Ru4Zn2SnGe (P4/mmm)

This crystal was built from Ru2ZnGe (P4/mmm; itself made from RuGa by substitution) by making a 1 + 1 superlattice of Ge and Sn (001) planes (on the ordered crystal's own axes).

How was it computed?
Structure relaxed by r2SCAN in the program VASP. Relaxed separately: the machine-learned potential PET-OMat-S and BLYP (Quantum ESPRESSO).

Computing times, on virtual CPUs of a shared Intel Xeon server
Method | k-points | One run
r2SCAN (VASP) | 12×12×3 | not given
r2SCAN (GPAW) | 12×12×3 | 3 min on 8 CPUs
BLYP (Quantum ESPRESSO) | 12×12×3 | not given
MS2 (GPAW) | 12×12×3 | 4.6 min on 8 CPUs
PET-OMat-S | n/a | under 1 s on 1 CPU
One run is the wall time to compute the 8-atom cell from scratch, at fixed geometry with those k-points, plus any analysis of its bands, orbitals and charges, which differs between methods.

The density of states is a broadened average over interpolated bands, and can be 20% or more from the value at the Fermi level itself.

What does the calculation predict?
Formation energy (eV/atom): r2SCAN gives −0.040, PET-OMat-S gives −0.013, BLYP gives 0.103
Volume per atom (Å³): r2SCAN gives 14.22, PET-OMat-S gives 14.61, BLYP gives 15.28
Bulk modulus (GPa): PET-OMat-S gives 178
Density of states within 0.4 eV of E_F (states/eV per atom): r2SCAN gives 0.88, BLYP gives 1.04

It has no band gap in r2SCAN, and the states at the Fermi level are mainly Ru d.

What is known of its stability?
At 0 K, PET-OMat-S finds no imaginary vibration in a supercell of 32 atoms.

Where are the atoms?
The crystal is tetragonal (P4/mmm). Its primitive cell in JSON:
{"lattice_angstrom": [[3.063, 0.0, 0.0], [0.0, 3.063, 0.0], [0.0, 0.0, 12.1221]], "species": ["Zn", "Zn", "Sn", "Ge", "Ru", "Ru", "Ru", "Ru"], "fractional": [[0.0, 0.0, 0.2573], [0.0, 0.0, 0.7427], [0.0, 0.0, 0.0], [0.0, 0.0, 0.5], [0.5, 0.5, 0.1343], [0.5, 0.5, 0.6155], [0.5, 0.5, 0.3845], [0.5, 0.5, 0.8657]]}